Relaxed structures: MgCr5Se8

In MgCr5Se8, every Cr atom was replaced by Mo or W. Each began in the structure of MgCr5Se8, and the atoms and the lattice relaxed within its symmetry.

MgCr5Se8 (F-43m), spin-polarized, relaxed in PBEsol (VASP):
{"group": "F-43m", "cell": {"a": 10.526}, "sites": [["Cr", "4c", 0.25, 0.25, 0.25], ["Cr", "16e", 0.1249, 0.1249, 0.6249], ["Mg", "4a", 0, 0, 0], ["Se", "16e", 0.1154, 0.1154, 0.3846], ["Se", "16e", 0.1381, 0.1381, 0.8619]]}

MgCr5Se8 (F-43m), spin-polarized, relaxed in LDA (our DFT code):
{"group": "F-43m", "cell": {"a": 10.402}, "sites": [["Cr", "4c", 0.25, 0.25, 0.25], ["Cr", "16e", 0.1249, 0.1249, 0.6249], ["Mg", "4a", 0, 0, 0], ["Se", "16e", 0.1158, 0.1158, 0.3842], ["Se", "16e", 0.138, 0.138, 0.862]]}

MgMo5Se8 (F-43m), relaxed in LDA (our DFT code):
{"group": "F-43m", "cell": {"a": 10.496}, "sites": [["Mg", "4a", 0, 0, 0], ["Mo", "4c", 0.25, 0.25, 0.25], ["Mo", "16e", 0.1046, 0.1046, 0.6046], ["Se", "16e", 0.1243, 0.1243, 0.3757], ["Se", "16e", 0.1406, 0.1406, 0.8594]]}

MgW5Se8 (F-43m), relaxed in LDA (our DFT code):
{"group": "F-43m", "cell": {"a": 10.51}, "sites": [["Mg", "4a", 0, 0, 0], ["Se", "16e", 0.1246, 0.1246, 0.3754], ["Se", "16e", 0.1405, 0.1405, 0.8595], ["W", "4c", 0.25, 0.25, 0.25], ["W", "16e", 0.1043, 0.1043, 0.6043]]}

MgW5Se8 (F-43m), relaxed in r2SCAN (VASP):
{"group": "F-43m", "cell": {"a": 10.651}, "sites": [["Mg", "4a", 0, 0, 0], ["Se", "16e", 0.1244, 0.1244, 0.3756], ["Se", "16e", 0.1391, 0.1391, 0.8609], ["W", "4c", 0.25, 0.25, 0.25], ["W", "16e", 0.1031, 0.1031, 0.6031]]}

MgMo5Se8 (F-43m), held on the lattice of MgCr5Se8, relaxed in PBEsol (VASP):
{"group": "F-43m", "cell": {"a": 10.526}, "sites": [["Mg", "4a", 0, 0, 0], ["Mo", "4c", 0.25, 0.25, 0.25], ["Mo", "16e", 0.1046, 0.1046, 0.6046], ["Se", "16e", 0.1243, 0.1243, 0.3757], ["Se", "16e", 0.1405, 0.1405, 0.8595]]}

MgMo5Se8 (F-43m), held on the lattice of MgCr5Se8, relaxed in LDA (our DFT code):
{"group": "F-43m", "cell": {"a": 10.402}, "sites": [["Mg", "4a", 0, 0, 0], ["Mo", "4c", 0.25, 0.25, 0.25], ["Mo", "16e", 0.1051, 0.1051, 0.6051], ["Se", "16e", 0.1245, 0.1245, 0.3755], ["Se", "16e", 0.1402, 0.1402, 0.8598]]}

MgMo5Se8 (F-43m), held on the lattice of MgCr5Se8, relaxed in r2SCAN (VASP):
{"group": "F-43m", "cell": {"a": 10.659}, "sites": [["Mg", "4a", 0, 0, 0], ["Mo", "4c", 0.25, 0.25, 0.25], ["Mo", "16e", 0.1037, 0.1037, 0.6037], ["Se", "16e", 0.124, 0.124, 0.376], ["Se", "16e", 0.139, 0.139, 0.861]]}
